KCaI2Br (P1)

This crystal was built from KCaBr3 (R-3) by replacing 66.7% of the Br by I in an ordered pattern.

The geometry is from HSE06 (our DFT code, 420 eV cutoff). Single-point runs followed with the hybrid RS-DDH+SOC (our DFT code). Values from r2SCAN (our DFT code) and the machine-learned potential PET-OMat-S follow a separate relaxation.

Computing times, on virtual CPUs of a shared AMD EPYC server
Method | k-points | One run
HSE06 (our DFT code) | 2×2×2 | 68 s on 1 CPU
r2SCAN (our DFT code) | 5×5×5 | 2.8 min on 2 CPUs
MS-PBEl (VASP) | 5×5×5 | not given
r2SCAN+rVV10 (our DFT code) | 5×5×5 | 70 s on 2 CPUs
RS-DDH+SOC (our DFT code) | 3×3×3 | 4.5 min on 8 CPUs
PET-OMat-S | n/a | under 1 s on 1 CPU
One run is the wall time to compute the 10-atom cell from scratch, at fixed geometry with those k-points, plus any analysis of its bands, orbitals and charges, which differs between methods. One run of RS-DDH+SOC (our DFT code) leaves out the run for its permittivity. Semilocal runs correct the energies, forces and stresses of HSE06 (our DFT code) for a coarse k-mesh, and a single run's time leaves them out.

The formation energy's elemental references include the Br2 molecule and the I2 molecule. RS-DDH is a range-separated dielectric-dependent hybrid on PBE, with a quarter of exact exchange within the Thomas-Fermi range and a share 1/ε∞ beyond it. By the cell's electronic permittivity in r2SCAN, 1/ε∞ is 35.1%. The HSE06 k-mesh is coarse, which can put its gap about 0.05 eV off.

Triclinic, P1 (No. 1), with a = 7.947 Å, b = 8.041 Å, c = 8.939 Å, α = 63.6°, β = 64.7°, γ = 61.2°
K (0.154, 0.171, 0.572), (0.838, 0.886, 0.421)
Ca (0.334, 0.331, 0.987), (0.668, 0.642, 0.013)
I (0.936, 0.535, 0.240), (0.461, 0.702, 0.753), (0.304, 0.915, 0.240), (0.712, 0.062, 0.769)
Br (0.054, 0.454, 0.794), (0.539, 0.301, 0.212)

K has 2 Br at 3.26 to 3.88 and 4 I at 3.43 to 3.82 Å; Ca has 2 Br at 2.92 to 2.96 and 4 I at 3.13 to 3.20 Å.

At 0 K, HSE06 finds no imaginary vibration at the zone centre. Its HSE06 energy of mixing from KCaBr3 and KCaI3 in the R-3 structure is +6 meV/atom.

Property | Method and value
Band gap (eV) | HSE06 gives 5.18, r2SCAN gives 4.87, RS-DDH+SOC gives 6.19
Formation energy (eV/atom) | HSE06 gives −1.915, r2SCAN gives −2.047, PET-OMat-S gives −1.817
Volume per atom (Å³) | HSE06 gives 43.13, r2SCAN gives 42.30, PET-OMat-S gives 43.79
Bulk modulus (GPa) | PET-OMat-S gives 12
Harmonic-mean electron mass (m_e) | r2SCAN gives 0.350
Shear modulus (GPa) | PET-OMat-S gives 4

In HSE06 the gap is direct.